Crystal record: Fe6AlGa2B6 (C2/m)

This crystal was derived from Fe2AlB2 (Cmmm) by replacing 66.7% of the Al by Ga in an ordered pattern.

How was it computed?
We optimised the atoms and lattice with plane-wave r2SCAN in VASP, keeping the symmetry. For comparison we relaxed it with PBEsol (VASP) and the machine-learned potential MACE-MPA-0.

Computing times, on virtual CPUs of a shared Intel Xeon server
Method | k-points | One run
r2SCAN (VASP) | 8×6×6 | not given
r2SCAN (GPAW) | 8×6×6 | 10 min on 8 CPUs
PBEsol (VASP) | 8×6×6 | not given
MACE-MPA-0 | n/a | under 1 s on 1 CPU
PBEsol+DMFT (w2dynamics) | 8×6×6 | not given
One run is the wall time to compute the 15-atom cell from scratch, at fixed geometry with those k-points, plus any analysis of its bands, orbitals and charges, which differs between methods. DMFT's k-points and times are for primitive cells, which can have fewer atoms, and one run covers its bands and all the iterations of its loop.

r2SCAN tends to overstate a metal's moments. Bulk Fe6AlGa2B6 was computed with parallel spins. At its relaxed geometry under PBEsol, one antiparallel start ends about 70 meV per magnetic atom higher, and no other order was tried. That test may not hold for r2SCAN, which finds much larger moments.

Where are the atoms?
The crystal is monoclinic (C2/m). Its primitive cell in extended XYZ format, in Å:
15
Lattice="-2.9054 0 2.8754 2.9077 0 5.7534 -1.4539 5.4537 -2.8767" pbc="T T T"
B 0.001 3.209 4.314
B -2.904 3.197 1.435
B -0.001 3.197 1.44
B 1.453 2.257 4.317
B -1.453 2.244 1.438
B -1.451 2.257 4.312
Ga 1.471 0 4.34
Ga -1.469 0 4.289
Al -1.453 0 1.438
Fe 0.003 1.606 5.757
Fe 0 1.608 0
Fe -0.001 1.606 2.872
Fe -1.455 3.847 -0.004
Fe -1.451 3.847 2.88
Fe 1.454 3.845 2.877

What does the calculation predict?
Formation energy (eV/atom): r2SCAN gives −0.206, PBEsol gives −0.363, MACE-MPA-0 gives −0.314
Spin moment per atom (μB): r2SCAN gives 0.60, PBEsol gives 0.49
Volume per atom (Å³): r2SCAN gives 9.12, PBEsol gives 8.95, MACE-MPA-0 gives 8.87
Bulk modulus (GPa): MACE-MPA-0 gives 192

It has no band gap in r2SCAN, and the states at the Fermi level are mainly Fe d. Dynamical mean-field theory (PBEsol+DMFT in w2dynamics; U = 6.6 eV and J = 0.82 eV on Fe d) describes the paramagnet at 600 K. Such results depend on U and J. The paramagnet is a metal whose quasiparticles are damped, so its mass enhancement is rough. It has a mass enhancement of 2.2 and unscreened d moments of up to 0.7 μB.

What is known of its stability?
At 0 K, MACE-MPA-0 finds no imaginary vibration in a supercell of 30 atoms.